Relaxed structures: ScIn2AlN4

One point defect at a time was put into ScIn2AlN4: Sc vacancy; Al-on-In antisite; N interstitial. The perfect cell has 32 atoms. Its lattice was held, and the atoms relaxed.

ScIn2AlN4 (C2/m), relaxed in PBEsol (VASP):
{"group": "C2/m", "cell": {"a": 10.467, "b": 3.168, "c": 5.491, "beta": 100.08}, "sites": [["Al", "2d", 0, 0.5, 0.5], ["In", "4i", 0.2498, 0, 0.7476], ["N", "4i", 0.1116, 0, 0.3845], ["N", "4i", 0.1166, 0.5, 0.8609], ["Sc", "2a", 0, 0, 0]]}

A neutral Sc vacancy in ScIn2AlN4 (C2/m), 32-atom cell, spin-polarized, relaxed in PBEsol (VASP):
{"group": "P-1", "cell": {"a": 7.069, "b": 7.07, "c": 8.373, "alpha": 90.24, "beta": 114.87, "gamma": 107.26}, "sites": [["Al", "2i", 0.244, 0.8731, 0.3698], ["Al", "2i", 0.2457, 0.3693, 0.8774], ["In", "2i", 0.1226, 0.4196, 0.1818], ["In", "2i", 0.1233, 0.9435, 0.6923], ["In", "2i", 0.358, 0.8167, 0.0619], ["In", "2i", 0.3815, 0.3147, 0.5714], ["N", "2i", 0.0542, 0.225, 0.6082], ["N", "2i", 0.0592, 0.7077, 0.1186], ["N", "2i", 0.1907, 0.6446, 0.781], ["N", "2i", 0.2022, 0.1475, 0.3001], ["N", "2i", 0.3067, 0.6059, 0.4695], ["N", "2i", 0.328, 0.1195, 0.9627], ["N", "2i", 0.441, 0.5231, 0.1404], ["N", "2i", 0.448, 0.026, 0.6431], ["Sc", "1g", 0, 0.5, 0.5], ["Sc", "2i", 0.4891, 0.242, 0.2439]]}

A neutral Al-on-In antisite in ScIn2AlN4 (C2/m), 32-atom cell, relaxed in PBEsol (VASP):
32
Lattice="4.277 -1.584 5.402 5.2334 4.752 -0.0048 -6.1899 1.584 5.4116" pbc="T T T"
N 3.906 3.171 0.737
In 2.38 1.574 1.394
N 0.807 3.142 2.064
N 0.836 0.027 2.187
Al 4.764 3.187 2.724
Al -0.405 1.541 2.823
N 3.504 1.641 3.317
N 3.476 4.782 3.31
In -3.343 1.58 4.044
In 1.922 3.132 4.049
Al 1.785 -0.084 4.065
N 0.496 1.475 4.626
N 5.689 3.245 4.613
N 0.386 4.742 4.639
Sc 4.237 -1.55 5.37
Sc 4.251 1.561 5.355
Sc -0.948 3.182 5.433
Sc 4.279 4.747 5.431
N 2.811 0.012 5.905
N -2.305 1.59 6.151
N 2.937 3.172 6.185
In 6.675 3.177 6.738
In 1.438 1.556 6.757
In 1.418 4.769 6.798
N -0.2 -0.027 7.512
N -0.124 3.142 7.472
Al -1.492 1.594 8.138
Al 3.874 3.058 8.06
N 2.561 1.562 8.719
N 2.335 4.972 8.808
In 0.958 3.184 9.439
N -0.547 1.595 10.074

A neutral N interstitial in ScIn2AlN4 (C2/m), 32-atom cell, spin-polarized, relaxed in PBEsol (VASP):
33
Lattice="4.277 -1.584 5.402 5.2334 4.752 -0.0048 -6.1899 1.584 5.4116" pbc="T T T"
N 3.918 3.102 0.714
In 2.424 1.535 1.365
N 0.855 3.119 2.023
N 0.827 -0.038 2.052
Al -0.395 1.715 2.525
Al 4.873 2.944 2.608
N 3.536 1.412 3.299
N 3.526 4.061 3.305
N -1.66 0.64 3.392
In 1.918 -0.057 4.001
In -3.42 1.605 4.069
In 1.828 3.058 4.076
N 5.698 3.097 4.633
N 0.444 4.711 4.652
N 0.483 1.524 4.751
Sc 4.291 1.555 5.312
Sc -0.934 3.089 5.355
Sc 4.307 4.707 5.423
Sc -0.937 6.279 5.426
N 2.951 -0.056 6.133
N -2.254 1.54 6.183
N 2.984 3.125 6.16
In 6.642 3.1 6.668
In 1.472 4.708 6.749
In 1.469 1.534 6.787
N -0.12 -0.087 7.452
N -0.094 3.117 7.458
Al -1.455 1.517 8.098
Al 3.802 3.168 8.081
N 2.612 1.675 8.696
N 2.567 4.714 8.726
In 1.019 3.118 9.424
N -0.528 1.555 10.05
